Trigonal Ti5HfCN5 from first principles

The starting structure is that of TiN (Fm-3m), with 1/6 of the Ti replaced by Hf and 1/6 of the N replaced by C in one ordered arrangement.

PBEsol: plane-wave DFT (VASP), gave the structure
PET-OMAD-S: machine-learned potential, relaxed for itself

Computing times, on virtual CPUs of a shared server
Method | k-points | One run
PBEsol (VASP) | 12×12×2 | 3 min on 2 CPUs
PET-OMAD-S | n/a | under 1 s on 1 CPU
One run is the wall time to compute the 12-atom cell from scratch, at fixed geometry with those k-points, plus any analysis of its bands, orbitals and charges, which differs between methods.

The density of states is a broadened average over interpolated bands, and can be 20% or more from the value at the Fermi level itself. The formation energy's elemental references include diamond-cubic C.

Method | Formation energy (eV/atom) | Volume per atom (Å³) | Bulk modulus (GPa) | Density of states within 0.4 eV of E_F (states/eV per atom)
PBEsol | −1.776 | 9.78 | n/a | 0.36
PET-OMAD-S | −1.789 | 9.75 | 257 | n/a

It has no band gap in PBEsol, and the states at the Fermi level are mainly Ti d.

At 0 K, PET-OMAD-S finds no imaginary vibration in a supercell of 48 atoms.

data_Ti5HfCN5
_symmetry_space_group_name_H-M 'P3m1'
_symmetry_Int_Tables_number 156
_cell_length_a 3.03
_cell_length_b 3.03
_cell_length_c 14.76
_cell_angle_alpha 90
_cell_angle_beta 90
_cell_angle_gamma 120
loop_
_atom_site_label
_atom_site_fract_x
_atom_site_fract_y
_atom_site_fract_z
C1 0.6667 0.3333 0.5915
N1 0.6667 0.3333 0.0816
N2 0 0 0.2439
N3 0.3333 0.6667 0.4068
N4 0 0 0.7578
N5 0.3333 0.6667 0.9194
Ti1 0 0 0
Ti2 0.3333 0.6667 0.1637
Ti3 0.6667 0.3333 0.3237
Ti4 0.3333 0.6667 0.6732
Ti5 0.6667 0.3333 0.8384
Hf1 0 0 0.4999